PbSnSbH (Amm2)

PbSnSbH was built from PbSnPF (Amm2; itself made from PbS by substitution) by replacing P by Sb, then replacing F by H.

Structure relaxed by rev-vdW-DF2 in the program VASP.

Computing times, on virtual CPUs of a shared server
Method | k-points | One run
rev-vdW-DF2 (VASP) | 10×9×9 | 2.2 min on 8 CPUs
SCAN (VASP) | 10×9×9 | 8.4 min on 2 CPUs
One run is the wall time to compute the 4-atom cell from scratch, at fixed geometry with those k-points, plus any analysis of its bands, orbitals and charges, which differs between methods.

The cell's proportions changed by 41% as it relaxed. A machine-learned potential finds that this structure, once disturbed, distorts and gains at least 61 meV per atom. The density of states is a broadened average over interpolated bands, and can be 20% or more from the value at the Fermi level itself. The Fermi velocity is from interpolated bands, which at times puts it 10 to 20% too low.

Method | Formation energy (eV/atom) | Volume per atom (Å³) | Density of states at E_F (states/eV per atom) | Mean Fermi velocity (10⁵ m/s)
rev-vdW-DF2 | 0.276 | 23.31 | 0.40 | 10.1

It has no band gap in rev-vdW-DF2, and the states at the Fermi level are mainly Sb p, Pb p and Sn p.

At 0 K, local-orbital LDA in the program SIESTA finds it unstable, with imaginary vibration at the zone centre (down to 27i cm⁻¹). In rev-vdW-DF2 it is unstable against its elements.

The crystal is orthorhombic (Amm2). Its primitive cell in extended XYZ format, in Å:
4
Lattice="3.2531 0 0 0 1.6229 8.83 0 -1.6229 8.83" pbc="T T T"
H 0 0 11.169
Sb 1.627 0 5.158
Sn 1.627 0 2.148
Pb 0 0 16.844